Tetragonal BeTl2GeTe4 from first principles

The starting structure is a calculated one, made by putting other elements into a structure from the Materials Project or the Crystallography Open Database and relaxing it with the learned potential PET-OMat.

HSE06: hybrid DFT (our DFT code), gave the structure
r2SCAN: meta-GGA DFT (our DFT code), relaxed for itself
r2SCAN+SOC: meta-GGA DFT (our DFT code), at the HSE06 geometry
PET-OMat-S: machine-learned potential, relaxed for itself

Computing times, on virtual CPUs of a shared AMD EPYC server
Method | k-points | One run
HSE06 (our DFT code) | 5×5×5 | 75 s on 4 CPUs
HSE06 (VASP) | 3×3×3 | not given
r2SCAN (our DFT code) | 5×5×5 | 70 s on 1 CPU
r2SCAN+SOC (our DFT code) | 5×5×5 | 59 s on 2 CPUs
mTASK (VASP) | 5×5×5 | not given
HSEsol (VASP) | 3×3×3 | not given
PET-OMat-S | n/a | under 1 s on 1 CPU
One run is the wall time to compute the 8-atom cell from scratch, at fixed geometry with those k-points, plus any analysis of its bands, orbitals and charges, which differs between methods. Semilocal runs correct the energies, forces and stresses of HSE06 (VASP) and HSEsol (VASP) for a coarse k-mesh, and a single run's time leaves them out.

{"space_group": "I-42m (No. 121)", "abc_angstrom": [8.543, 8.543, 6.661], "angles": [90, 90, 90], "sites": [["Be", "2a", 0, 0, 0], ["Ge", "2b", 0, 0, 0.5], ["Te", "8i", 0.1595, 0.1595, 0.2385], ["Tl", "4c", 0, 0.5, 0]]}

Be has 4 Te at 2.50 Å; Ge has 4 Te at 2.60 Å.

Property | HSE06 | r2SCAN | r2SCAN+SOC | PET-OMat-S
Band gap (eV) | 0.90 | 0.77 | 0.54 | n/a
Formation energy (eV/atom) | −0.289 | −0.291 | n/a | −0.243
Volume per atom (Å³) | 30.38 | 30.53 | n/a | 30.94
Bulk modulus (GPa) | n/a | n/a | n/a | 23
Harmonic-mean electron mass (m_e) | n/a | 0.627 | 0.734 | n/a
Harmonic-mean hole mass (m_e) | n/a | 0.58 | 0.53 | n/a

In HSE06 the gap is nearly direct. mTASK in the program VASP disagrees on the band gap, giving 1.44 eV. PBEsol in our DFT code disagrees on the band gap, giving 0.12 eV.

At 0 K, PBEsol in our DFT code finds no imaginary vibration at the zone centre.